Relaxed structures: GaAl2P3

Films of GaAl2P3 with (11-20) faces were cut to different thicknesses. Each has the bulk's composition, and bare surfaces. Indices refer to the conventional cell of the ordered crystal (P3m1). On the cubic axes of the simpler crystal in which Al and Ga aren't told apart, (11-20) is of the type {110}. The in-plane lattice was held at the bulk's, and all atoms relaxed.

The (11-20) surface of GaAl2P3 (P3m1), 3.9 Å film, relaxed in PBEsol (VASP):
12
Lattice="9.4553 0 0 0 6.6882 0 0 0 14.9308" pbc="T T F"
P 0.924 1.316 6.304
P 7.214 3.536 6.322
P 4.067 5.728 6.297
Al 3.021 0.899 7.232
Al 9.327 3.171 7.24
Ga 6.177 5.414 7.202
Ga 6.177 2.07 7.728
Al 3.021 4.243 7.699
Al 9.327 6.516 7.691
P 7.214 0.192 8.609
P 4.067 2.384 8.634
P 0.924 4.66 8.627

The (11-20) surface of GaAl2P3 (P3m1), 5.8 Å film, relaxed in PBEsol (VASP):
18
Lattice="9.4553 0 0 0 6.6882 0 0 0 16.8615" pbc="T T F"
P 0.785 1.109 6.307
P 7.078 3.338 6.299
P 3.94 5.567 6.306
Al 3.033 0.946 6.873
Al 9.332 3.173 6.863
Ga 6.184 5.403 6.86
Al 0.141 0.202 8.431
P 7.207 0.152 8.431
P 4.056 2.394 8.431
Ga 6.446 2.41 8.431
P 0.894 4.618 8.431
Al 3.287 4.659 8.431
Al 3.033 0.946 9.989
Al 9.332 3.173 9.999
Ga 6.184 5.403 10.002
P 0.785 1.109 10.555
P 7.078 3.338 10.563
P 3.94 5.567 10.555

The (11-20) surface of GaAl2P3 (P3m1), 7.7 Å film, relaxed in PBEsol (VASP):
24
Lattice="9.4553 0 0 0 6.6882 0 0 0 18.7923" pbc="T T F"
P 0.787 1.113 6.285
P 7.071 3.335 6.301
P 3.945 5.568 6.286
Al 2.996 0.891 6.981
Al 9.292 3.119 6.979
Ga 6.153 5.361 6.962
Al 0.086 0.122 8.302
Ga 6.382 2.335 8.328
Al 3.239 4.579 8.307
P 7.172 0.106 8.476
P 4.017 2.342 8.49
P 0.864 4.57 8.487
P 0.864 1.226 10.305
P 7.172 3.45 10.316
P 4.017 5.686 10.302
Al 3.239 1.235 10.485
Al 0.086 3.466 10.49
Ga 6.382 5.679 10.464
Ga 6.153 2.017 11.831
Al 2.996 4.235 11.811
Al 9.292 6.463 11.813
P 3.945 2.224 12.506
P 0.787 4.457 12.508
P 7.071 6.679 12.491
